Relaxed structures: PdAuCu3

Shear strain was applied to PdAuCu3 between [010] and [100]. The strain is the decrease of the right angle between them, in hundredths of a radian. Indices refer to the conventional cell of the ordered crystal (C2/c). Only the atoms relaxed in the strained cells.

PdAuCu3 (C2/c), relaxed in PBEsol:
{"group": "C2/c", "cell": {"a": 4.462, "b": 13.615, "c": 4.463, "beta": 103.81}, "sites": [["Au", "4e", 0, 0.3525, 0.75], ["Cu", "4e", 0, 0.0451, 0.25], ["Cu", "4e", 0, 0.2501, 0.25], ["Cu", "4e", 0, 0.4542, 0.25], ["Pd", "4e", 0, 0.1466, 0.75]]}

PdAuCu3 (C2/c), +1.5% shear strain between [010] and [100], relaxed in r2SCAN:
{"group": "P-1", "cell": {"a": 4.481, "b": 4.483, "c": 7.189, "alpha": 86.03, "beta": 72.7, "gamma": 76.54}, "sites": [["Au", "2i", 0.3525, 0.2502, 0.2947], ["Cu", "2i", 0.0455, 0.7501, 0.9105], ["Cu", "2i", 0.2495, 0.7504, 0.4998], ["Cu", "2i", 0.4534, 0.75, 0.0911], ["Pd", "2i", 0.1468, 0.25, 0.7073]]}

PdAuCu3 (C2/c), +1.5% shear strain between [010] and [100], relaxed in PBEsol:
{"group": "P-1", "cell": {"a": 4.462, "b": 4.463, "c": 7.132, "alpha": 85.92, "beta": 72.63, "gamma": 76.19}, "sites": [["Au", "2i", 0.3522, 0.2502, 0.2951], ["Cu", "2i", 0.0459, 0.7501, 0.9099], ["Cu", "2i", 0.2495, 0.7503, 0.4999], ["Cu", "2i", 0.4531, 0.75, 0.0917], ["Pd", "2i", 0.147, 0.25, 0.7069]]}

PdAuCu3 (C2/c), +3% shear strain between [010] and [100], relaxed in r2SCAN:
{"group": "P-1", "cell": {"a": 4.481, "b": 4.483, "c": 7.157, "alpha": 86.21, "beta": 73.48, "gamma": 76.54}, "sites": [["Au", "2i", 0.3524, 0.2505, 0.2947], ["Cu", "2i", 0.0462, 0.7502, 0.9105], ["Cu", "2i", 0.2488, 0.7507, 0.4998], ["Cu", "2i", 0.4524, 0.7501, 0.0911], ["Pd", "2i", 0.1472, 0.25, 0.7073]]}

PdAuCu3 (C2/c), +3% shear strain between [010] and [100], relaxed in PBEsol:
{"group": "P-1", "cell": {"a": 4.462, "b": 4.463, "c": 7.101, "alpha": 86.09, "beta": 73.41, "gamma": 76.19}, "sites": [["Au", "2i", 0.352, 0.2503, 0.2951], ["Cu", "2i", 0.0467, 0.7501, 0.9099], ["Cu", "2i", 0.2489, 0.7506, 0.4999], ["Cu", "2i", 0.4521, 0.75, 0.0917], ["Pd", "2i", 0.1475, 0.25, 0.7069]]}

PdAuCu3 (C2/c), +4.5% shear strain between [010] and [100], relaxed in r2SCAN:
{"group": "P-1", "cell": {"a": 4.482, "b": 4.483, "c": 7.126, "alpha": 86.39, "beta": 74.27, "gamma": 76.53}, "sites": [["Au", "2i", 0.3523, 0.2507, 0.2947], ["Cu", "2i", 0.0469, 0.7503, 0.9105], ["Cu", "2i", 0.2482, 0.7511, 0.4998], ["Cu", "2i", 0.4514, 0.7501, 0.0911], ["Pd", "2i", 0.1476, 0.25, 0.7074]]}

PdAuCu3 (C2/c), +4.5% shear strain between [010] and [100], relaxed in PBEsol:
{"group": "P-1", "cell": {"a": 4.463, "b": 4.463, "c": 7.07, "alpha": 86.27, "beta": 74.2, "gamma": 76.19}, "sites": [["Au", "2i", 0.3518, 0.2505, 0.2951], ["Cu", "2i", 0.0475, 0.7502, 0.9098], ["Cu", "2i", 0.2484, 0.7509, 0.4999], ["Cu", "2i", 0.4511, 0.75, 0.0917], ["Pd", "2i", 0.1479, 0.25, 0.707]]}
